Orthorhombic Au2Cu2SnBi from first principles

This crystal was derived from Au2Cu2SnBi (I4mm; itself made from CuAuSn by substitution) by rearranging the Sn and Bi atoms into a pattern of space group Cmcm.

Method
VASP relaxed the cell in r2SCAN, with PBE PAW potentials (Cu, Sn_d, Au, Bi_d), a 500 eV cutoff, Gaussian smearing of 0.1 eV. A copy was also relaxed with PBEsol (VASP) and the machine-learned potential PET-OMat-S.

Computing times, on virtual CPUs of a shared AMD EPYC server
Method | k-points | One run
r2SCAN (VASP) | 6×6×6 | not given
r2SCAN (GPAW) | 6×6×6 | 10 min on 8 CPUs
PBEsol (VASP) | 6×6×6 | not given
PET-OMat-S | n/a | under 1 s on 1 CPU
One run is the wall time to compute the 12-atom cell from scratch, at fixed geometry with those k-points, plus any analysis of its bands, orbitals and charges, which differs between methods.

The density of states is a broadened average over interpolated bands, and can be 20% or more from the value at the Fermi level itself. The k-mesh alone can make changes of about 3% in the density of states, so its trend here is hardly resolved.

Structure
{"space_group": "Cmcm (No. 63)", "abc_angstrom": [6.005, 12.76, 6.01], "angles": [90, 90, 90], "sites": [["Cu", "8d", 0.25, 0.25, 0], ["Sn", "4c", 0, 0.0984, 0.25], ["Bi", "4c", 0, 0.4079, 0.25], ["Au", "4c", 0, 0.1205, 0.75], ["Au", "4c", 0, 0.6326, 0.25]]}

Stability
At 0 K, PET-OMat-S finds it unstable, with imaginary vibration at the zone centre (down to 28i cm⁻¹). In r2SCAN another ordering, of space group Cmmm, lies 8 meV/atom lower.

Properties
Formation energy (eV/atom): r2SCAN gives −0.002, PBEsol gives −0.055, PET-OMat-S gives −0.046
Volume per atom (Å³): r2SCAN gives 19.19, PBEsol gives 18.71, PET-OMat-S gives 19.69
Bulk modulus (GPa): PET-OMat-S gives 89
Density of states within 0.4 eV of E_F (states/eV per atom): r2SCAN gives 0.34, PBEsol gives 0.34

It has no band gap in r2SCAN.